Crystal record: Re2SSe2Te (P3m1)

Re2SSe2Te was built from Mo2SSe2Te (P3m1; itself made from MoS2 by substitution) by replacing Mo by Re.

Structure relaxed by PBE+D3(BJ) in the program VASP. Also run on that structure: LDA (GPAW).

Computing times, on virtual CPUs of a shared server
Method | k-points | One run
PBE+D3(BJ) (VASP) | 12×12×3 | not given
LDA (GPAW) | 12×12×3 | 3.8 min on 2 CPUs
MS2 (GPAW) | 12×12×3 | 4.6 min on 6 CPUs
One run is the wall time to compute the 6-atom cell from scratch, at fixed geometry with those k-points, plus any analysis of its bands, orbitals and charges, which differs between methods.

A machine-learned potential finds that this structure, once disturbed, distorts and gains at least 70 meV per atom. The density of states is a broadened average over interpolated bands, and can be 20% or more from the value at the Fermi level itself. The formation energy's elemental references include the S8 molecule. Bulk Re2SSe2Te was computed with parallel spins. At its relaxed geometry under PBE+D3(BJ), the lower of two antiparallel starts ends within 15 meV per magnetic atom, so the true order is left open.

The crystal is trigonal (P3m1). Its primitive cell in POSCAR format:
Re2SSe2Te
1.0
1.6439 0 2.8473
1.6439 0 -2.8473
0 12.7228 0
S Se Re Te
1 2 2 1
Direct
0.6667 0.3333 0.1251
0.6667 0.3333 0.3711
0 0 0.8925
0 0 0.2373
0.6667 0.3333 0.7661
0 0 0.608

Method | Formation energy (eV/atom) | Spin moment per atom (μB) | Volume per atom (Å³) | Density of states at E_F (states/eV per atom)
PBE+D3(BJ) | −0.085 | 0.07 | 19.85 | 0.73
LDA | n/a | 0.00 | n/a | 0.81

It has no band gap in PBE+D3(BJ), and the states at the Fermi level are mainly Re d.